Relaxed structures: SiGe

One point defect at a time was put into SiGe: Ge vacancy (next to 1 Ge and 3 Si); Ge interstitial; H interstitial. The perfect cell has 36 atoms. Its lattice was held, and the atoms relaxed.

SiGe (P1), relaxed in PBEsol (GPAW):
36
Lattice="5.8663 -3.3872 6.4591 -0.002 6.7743 6.4609 -5.8702 -3.3872 6.4627" pbc="T T T"
Si -1.924 -1.099 2.811
Ge -0.043 2.271 2.804
Ge 1.963 -1.172 2.858
Ge -0.044 -2.271 6.034
Si 3.943 -2.288 6.04
Si -1.925 1.099 6.042
Ge -0.044 4.504 6.034
Ge -3.906 -2.216 6.088
Ge 1.962 1.171 6.086
Si -0.042 2.245 6.848
Ge 1.985 -1.157 6.854
Si -1.948 -1.087 6.901
Ge -0.045 -4.504 9.265
Ge 1.961 -1.172 9.319
Si -1.926 -1.099 9.272
Ge -3.907 2.216 9.32
Ge -0.045 2.271 9.265
Si 3.942 2.288 9.27
Si 3.92 -2.3 10.13
Ge -3.884 -2.23 10.085
Si -0.044 -2.245 10.078
Si -1.948 1.087 10.131
Ge 1.984 1.158 10.083
Si -0.044 4.53 10.078
Ge -0.046 -2.271 12.495
Si -1.927 1.099 12.502
Ge 1.96 1.171 12.547
Si -0.044 -4.53 13.309
Ge 1.983 -1.157 13.315
Ge -3.885 2.23 13.317
Si -0.044 2.245 13.309
Si -1.95 -1.087 13.361
Si 3.919 2.3 13.36
Si -0.046 -2.245 16.539
Ge 1.982 1.158 16.544
Si -1.95 1.087 16.592

A neutral Ge vacancy (next to 1 Ge and 3 Si) in SiGe (P1), 36-atom cell, spin-polarized, relaxed in PBEsol (GPAW):
35
Lattice="5.8663 -3.3872 6.4591 -0.002 6.7743 6.4609 -5.8702 -3.3872 6.4627" pbc="T T T"
Ge -0.043 2.294 2.736
Si -1.918 -1.096 2.805
Ge 1.967 -1.171 2.855
Ge -0.047 -2.273 6.033
Si 3.972 -2.234 6.041
Si -1.983 1.102 6.048
Ge -0.038 4.507 6.031
Ge -3.931 -2.172 6.092
Ge 1.998 1.176 6.091
Ge 1.97 -1.163 6.869
Si -1.934 -1.092 6.926
Si -0.064 2.256 6.856
Ge -3.916 2.202 9.236
Si 3.958 2.281 9.213
Ge -0.036 -4.451 9.321
Si -1.869 -1.134 9.336
Ge -0.045 2.271 9.265
Ge 1.917 -1.195 9.377
Si 3.928 -2.294 10.123
Ge -3.888 -2.221 10.074
Si -1.955 1.085 10.122
Ge 1.992 1.162 10.078
Si -0.04 4.53 10.075
Si -0.035 -2.252 10.358
Si -1.892 1.054 12.506
Ge 1.953 1.121 12.559
Si -0.042 -4.303 13.22
Ge 1.724 -1.305 13.192
Si -1.792 -1.187 13.289
Ge -3.879 2.219 13.321
Si -0.032 2.255 13.324
Si 3.937 2.311 13.36
Si -0.04 -2.24 16.545
Ge 1.988 1.145 16.53
Si -1.944 1.084 16.582

A neutral Ge interstitial in SiGe (P1), 36-atom cell, relaxed in PBEsol (GPAW):
37
Lattice="5.8663 -3.3872 6.4591 -0.002 6.7743 6.4609 -5.8702 -3.3872 6.4627" pbc="T T T"
Si -1.932 -1.089 2.809
Ge -0.047 2.289 2.8
Ge 1.988 -1.17 2.859
Si 4.045 -2.361 5.988
Ge -0.041 4.553 5.991
Ge -3.958 -2.278 6.05
Ge -0.044 -2.263 6.081
Si -1.919 1.09 6.091
Ge 1.961 1.171 6.138
Ge 2.099 -1.227 6.857
Si -2.039 -1.126 6.911
Si -0.058 2.317 6.866
Ge 0.03 0.016 8.079
Ge -0.053 -4.51 9.238
Si 3.932 2.289 9.231
Si -1.979 -1.117 9.299
Ge -3.931 2.224 9.288
Ge -0.084 2.418 9.323
Ge 2.03 -1.237 9.38
Si -0.057 -2.263 10.06
Ge -3.936 -2.245 10.13
Si -1.977 1.106 10.111
Ge 1.973 1.172 10.063
Si -0.038 4.667 10.14
Si 4.009 -2.339 10.189
Ge -0.05 -2.29 12.478
Si -1.919 1.092 12.479
Ge 1.962 1.177 12.536
Si -0.034 -4.539 13.311
Ge 1.967 -1.155 13.286
Si -1.93 -1.084 13.342
Ge -3.878 2.2 13.316
Si -0.046 2.229 13.292
Si 3.93 2.284 13.362
Si -0.064 -2.224 16.509
Ge 1.972 1.157 16.513
Si -1.937 1.066 16.566

A neutral H interstitial in SiGe (P1), 36-atom cell, relaxed in PBEsol (GPAW):
37
Lattice="5.8663 -3.3872 6.4591 -0.002 6.7743 6.4609 -5.8702 -3.3872 6.4627" pbc="T T T"
Ge 1.948 -1.195 2.846
Si -1.948 -1.112 2.805
Ge -0.075 2.269 2.793
Ge 0.006 -2.319 5.997
Si 4.011 -2.29 6.04
Si -1.958 1.171 5.997
Ge -0.007 4.52 6.046
Ge 1.936 1.144 6.105
Ge -3.68 -2.095 6.172
Ge 2.023 -1.193 6.828
Si -0.057 2.251 6.84
Si -1.547 -0.857 7.083
H -0.253 -0.124 7.762
Ge -0.08 2.234 9.247
Ge -0.041 -4.512 9.278
Ge 1.908 -1.177 9.283
Ge -3.918 2.227 9.335
Si 3.928 2.277 9.271
Si -1.995 -1.129 9.351
Ge -3.951 -2.267 10.111
Si -0.077 -2.253 10.098
Si 3.874 -2.298 10.095
Ge 1.961 1.146 10.068
Si -0.063 4.5 10.051
Si -1.976 1.073 10.16
Ge -0.056 -2.287 12.514
Si -1.943 1.1 12.528
Ge 1.962 1.175 12.536
Si 0.048 -4.554 13.302
Ge 1.957 -1.143 13.325
Si -0.043 2.227 13.32
Ge -3.869 2.31 13.309
Si -1.973 -1.102 13.36
Si 3.933 2.296 13.352
Si -0.055 -2.247 16.547
Si -1.954 1.078 16.593
Ge 1.974 1.156 16.615
